RhCu5Al2 (R-3m)

This crystal was modelled from AgCu5Al2 (R-3m; itself made from Cu3Al by substitution) by replacing Ag by Rh.

Method
GPAW relaxed the cell in PBEsol, with GPAW's PBE PAW data sets, plane waves to 600 eV, Gaussian smearing of 0.1 eV. A copy was also relaxed with the machine-learned potential PET-OMat-S and BLYP (VASP).

Computing times, on virtual CPUs of a shared server
Method | k-points | One run
PBEsol (GPAW) | 11×11×11 | 3.4 min on 8 CPUs
BLYP (VASP) | 11×11×11 | not given
revTPSS (VASP) | 11×11×11 | not given
PET-OMat-S | n/a | under 1 s on 1 CPU
One run is the wall time to compute the 8-atom cell from scratch, at fixed geometry with those k-points, plus any analysis of its bands, orbitals and charges, which differs between methods.

A machine-learned potential finds that this structure, once disturbed, distorts and gains at least 58 meV per atom. The density of states is a broadened average over interpolated bands, and can be 20% or more from the value at the Fermi level itself.

Structure
Trigonal, R-3m (No. 166, hexagonal axes), with a = 4.104 Å, c = 20.385 Å
Al 6c (0, 0, 0.2447)
Cu 3a (0, 0, 0), 6c (0, 0, 0.3706), 6c (0, 0, 0.1191)
Rh 3b (0, 0, 1/2)

Properties
Method | Formation energy (eV/atom) | Volume per atom (Å³) | Bulk modulus (GPa) | Density of states at E_F (states/eV per atom)
PBEsol | −0.236 | 12.39 | n/a | 0.31
PET-OMat-S | −0.234 | 12.72 | 148 | n/a
BLYP | −0.225 | 13.49 | n/a | 0.32

It has no band gap in PBEsol, and the states at the Fermi level are mainly Cu d and Rh d.

Stability
At 0 K, PET-OMat-S finds it unstable, with imaginary vibration in a supercell of 32 atoms (down to 56i cm⁻¹).